Relaxed structures: ZrTi3O8

In ZrTi3O8, every Ti atom was replaced by Si, Ge or Hf. Each began in the structure of ZrTi3O8, and the atoms and the lattice relaxed within its symmetry.

ZrSi3O8 (C222), unstable to distortion according to a learned potential, relaxed in PBE (VASP):
{"group": "C222", "cell": {"a": 5.156, "b": 9.163, "c": 5.191}, "sites": [["O", "4g", 0, 0.2254, 0], ["O", "4h", 0, 0.2857, 0.5], ["O", "8l", 0.2339, 0.4453, 0.2728], ["Si", "2c", 0, 0.5, 0.5], ["Si", "4k", 0.25, 0.25, 0.2646], ["Zr", "2a", 0, 0, 0]]}

ZrGe3O8 (C222), relaxed in PBE (VASP):
{"group": "C222", "cell": {"a": 5.397, "b": 9.707, "c": 5.414}, "sites": [["Ge", "2c", 0, 0.5, 0.5], ["Ge", "4k", 0.25, 0.25, 0.2584], ["O", "4g", 0, 0.2158, 0], ["O", "4h", 0, 0.2933, 0.5], ["O", "8l", 0.2414, 0.4476, 0.2634], ["Zr", "2a", 0, 0, 0]]}

ZrGe3O8 (C222), held on the lattice of ZrTi3O8, relaxed in PBE (VASP):
{"group": "C222", "cell": {"a": 5.448, "b": 10.029, "c": 5.456}, "sites": [["Ge", "2c", 0, 0.5, 0.5], ["Ge", "4k", 0.25, 0.25, 0.259], ["O", "4g", 0, 0.2107, 0], ["O", "4h", 0, 0.2955, 0.5], ["O", "8l", 0.2412, 0.4447, 0.2628], ["Zr", "2a", 0, 0, 0]]}
